Tetragonal SrAuSF from first principles

This crystal was built from SrCuSF (P4/nmm) by replacing Cu by Au.

r2SCAN: meta-GGA DFT (our DFT code), gave the structure
HSE06: hybrid DFT (VASP), relaxed for itself
PBEsol: plane-wave DFT (our DFT code), relaxed for itself

Computing times, on virtual CPUs of a shared AMD EPYC server
Method | k-points | One run
r2SCAN (our DFT code) | 6×6×3 | 23 s on 1 CPU
PBEsol (our DFT code) | 6×6×3 | 18 s on 1 CPU
r2SCAN+SOC (our DFT code) | 6×6×3 | 69 s on 1 CPU
DD-RSH-CAM (VASP) | 3×3×2 | not given
HSE06 (VASP) | 4×4×2 | not given
One run is the wall time to compute the 8-atom cell from scratch, at fixed geometry with those k-points, plus any analysis of its bands, orbitals and charges, which differs between methods. One run of DD-RSH-CAM (VASP) leaves out the run for its permittivity. Semilocal runs correct the energies, forces and stresses of HSE06 (VASP) for a coarse k-mesh, and a single run's time leaves them out.

A machine-learned potential finds that this structure, once disturbed, distorts and gains at least 162 meV per atom. The formation energy's elemental references include the S8 molecule. The HSE06 k-mesh is coarse, which can put its gap about 0.05 eV off.

The crystal is tetragonal (P4/nmm). Its primitive cell in JSON:
{"lattice_angstrom": [[4.0577, 0.0, 0.0], [0.0, 4.0577, 0.0], [0.0, 0.0, 9.0865]], "species": ["F", "F", "S", "S", "Au", "Au", "Sr", "Sr"], "fractional": [[0.0, 0.0, 0.5], [0.5, 0.5, 0.5], [0.5, 0.0, 0.7991], [0.0, 0.5, 0.2009], [0.0, 0.0, 0.0], [0.5, 0.5, 0.0], [0.5, 0.0, 0.3432], [0.0, 0.5, 0.6568]]}

Method | Band gap (eV) | Formation energy (eV/atom) | Volume per atom (Å³) | Harmonic-mean electron mass (m_e)
r2SCAN | 0.71 | −2.101 | 18.70 | 0.345
HSE06 | 1.33 | −1.988 | 18.82 | 0.360
PBEsol | 0.33 | −1.927 | 18.05 | 0.229

In r2SCAN the gap is direct; the valence edge is mainly S p and Au d. The hybrid DD-RSH-CAM in the program VASP disagrees on the band gap, giving 2.00 eV.

At 0 K, r2SCAN finds it unstable, with imaginary vibration at the zone centre (down to 130i cm⁻¹).